Relaxed structures: ScPb2TaO6

In ScPb2TaO6, every Ta atom was replaced by Sb or Bi. Each began in the structure of ScPb2TaO6, and the atoms and the lattice relaxed within its symmetry.

ScPb2TaO6 (Fm-3m), unstable to distortion according to a learned potential, relaxed in PBE (our DFT code):
{"group": "Fm-3m", "cell": {"a": 8.195}, "sites": [["O", "24e", 0, 0, 0.2562], ["Pb", "8c", 0.25, 0.25, 0.25], ["Sc", "4a", 0, 0, 0], ["Ta", "4b", 0, 0, 0.5]]}

ScPb2SbO6 (Fm-3m), unstable to distortion according to a learned potential, relaxed in LDA (VASP):
{"group": "Fm-3m", "cell": {"a": 8.013}, "sites": [["O", "24e", 0, 0, 0.2549], ["Pb", "8c", 0.25, 0.25, 0.25], ["Sb", "4b", 0, 0, 0.5], ["Sc", "4a", 0, 0, 0]]}

ScPb2SbO6 (Fm-3m), unstable to distortion according to a learned potential, relaxed in r2SCAN (our DFT code):
{"group": "Fm-3m", "cell": {"a": 8.106}, "sites": [["O", "24e", 0, 0, 0.2565], ["Pb", "8c", 0.25, 0.25, 0.25], ["Sb", "4b", 0, 0, 0.5], ["Sc", "4a", 0, 0, 0]]}

ScPb2BiO6 (Fm-3m), unstable to distortion according to a learned potential, relaxed in LDA (VASP):
{"group": "Fm-3m", "cell": {"a": 8.192}, "sites": [["Bi", "4b", 0, 0, 0.5], ["O", "24e", 0, 0, 0.2479], ["Pb", "8c", 0.25, 0.25, 0.25], ["Sc", "4a", 0, 0, 0]]}

ScPb2BiO6 (Fm-3m), unstable to distortion according to a learned potential, relaxed in r2SCAN (our DFT code):
{"group": "Fm-3m", "cell": {"a": 8.272}, "sites": [["Bi", "4b", 0, 0, 0.5], ["O", "24e", 0, 0, 0.25], ["Pb", "8c", 0.25, 0.25, 0.25], ["Sc", "4a", 0, 0, 0]]}

ScPb2BiO6 (Fm-3m), held on the lattice of ScPb2TaO6, relaxed in PBE (our DFT code):
{"group": "Fm-3m", "cell": {"a": 8.195}, "sites": [["Bi", "4b", 0, 0, 0.5], ["O", "24e", 0, 0, 0.2487], ["Pb", "8c", 0.25, 0.25, 0.25], ["Sc", "4a", 0, 0, 0]]}

ScPb2BiO6 (Fm-3m), held on the lattice of ScPb2TaO6, relaxed in LDA (VASP):
{"group": "Fm-3m", "cell": {"a": 8.033}, "sites": [["Bi", "4b", 0, 0, 0.5], ["O", "24e", 0, 0, 0.2472], ["Pb", "8c", 0.25, 0.25, 0.25], ["Sc", "4a", 0, 0, 0]]}

ScPb2BiO6 (Fm-3m), held on the lattice of ScPb2TaO6, relaxed in r2SCAN (our DFT code):
{"group": "Fm-3m", "cell": {"a": 8.132}, "sites": [["Bi", "4b", 0, 0, 0.5], ["O", "24e", 0, 0, 0.2495], ["Pb", "8c", 0.25, 0.25, 0.25], ["Sc", "4a", 0, 0, 0]]}
